Relaxed structures: TaCuGe2

One point defect at a time was put into TaCuGe2: Ge-on-Cu antisite; Ge vacancy (next to 4 Cu and 4 Ta). The perfect cell has 32 atoms. Its lattice was held, and the atoms relaxed.

A neutral Ge-on-Cu antisite in TaCuGe2 (P4/nmm), 32-atom cell, relaxed in r2SCAN:
{"group": "I-4m2", "cell": {"a": 7.342, "c": 17.877}, "sites": [["Cu", "2b", 0, 0, 0.5], ["Cu", "4f", 0, 0.5, 0.0031], ["Cu", "8g", 0.2473, 0.2473, 0], ["Ge", "2a", 0, 0, 0], ["Ge", "2c", 0, 0.5, 0.25], ["Ge", "2d", 0, 0.5, 0.75], ["Ge", "4e", 0, 0, 0.2502], ["Ge", "8h", 0.249, 0.251, 0.75], ["Ge", "8i", 0, 0.2534, 0.5909], ["Ge", "8i", 0, 0.2575, 0.1001], ["Ta", "8i", 0, 0.2444, 0.3627], ["Ta", "8i", 0, 0.2504, 0.8634]]}

A neutral Ge-on-Cu antisite in TaCuGe2 (P4/nmm), 32-atom cell, relaxed in PBEsol:
{"group": "I-4m2", "cell": {"a": 7.328, "c": 17.686}, "sites": [["Cu", "2b", 0, 0, 0.5], ["Cu", "4f", 0, 0.5, 0.0033], ["Cu", "8g", 0.2474, 0.2474, 0], ["Ge", "2a", 0, 0, 0], ["Ge", "2c", 0, 0.5, 0.25], ["Ge", "2d", 0, 0.5, 0.75], ["Ge", "4e", 0, 0, 0.2496], ["Ge", "8h", 0.2489, 0.2511, 0.75], ["Ge", "8i", 0, 0.2533, 0.5914], ["Ge", "8i", 0, 0.259, 0.1015], ["Ta", "8i", 0, 0.2432, 0.3633], ["Ta", "8i", 0, 0.2503, 0.8649]]}

A neutral Ge vacancy (next to 4 Cu and 4 Ta) in TaCuGe2 (P4/nmm), 32-atom cell, relaxed in r2SCAN:
{"group": "I4mm", "cell": {"a": 7.342, "c": 17.877}, "sites": [["Cu", "8d", 0, 0.236, 0.4909], ["Cu", "8d", 0, 0.2517, 0.0023], ["Ge", "2a", 0, 0, 0.9093], ["Ge", "4b", 0, 0.5, 0.4093], ["Ge", "8c", 0.2462, 0.2462, 0.5895], ["Ge", "8d", 0, 0.248, 0.2542], ["Ge", "8d", 0, 0.2503, 0.7508], ["Ta", "2a", 0, 0, 0.1385], ["Ta", "2a", 0, 0, 0.6351], ["Ta", "4b", 0, 0.5, 0.1386], ["Ta", "8c", 0.2422, 0.2422, 0.8658]]}

A neutral Ge vacancy (next to 4 Cu and 4 Ta) in TaCuGe2 (P4/nmm), 32-atom cell, relaxed in PBEsol:
{"group": "I4mm", "cell": {"a": 7.328, "c": 17.686}, "sites": [["Cu", "8d", 0, 0.2365, 0.4915], ["Cu", "8d", 0, 0.2516, 0.002], ["Ge", "2a", 0, 0, 0.9082], ["Ge", "4b", 0, 0.5, 0.4083], ["Ge", "8c", 0.2465, 0.2465, 0.59], ["Ge", "8d", 0, 0.2481, 0.254], ["Ge", "8d", 0, 0.2502, 0.7509], ["Ta", "2a", 0, 0, 0.1375], ["Ta", "2a", 0, 0, 0.6347], ["Ta", "4b", 0, 0.5, 0.1379], ["Ta", "8c", 0.2435, 0.2435, 0.8666]]}
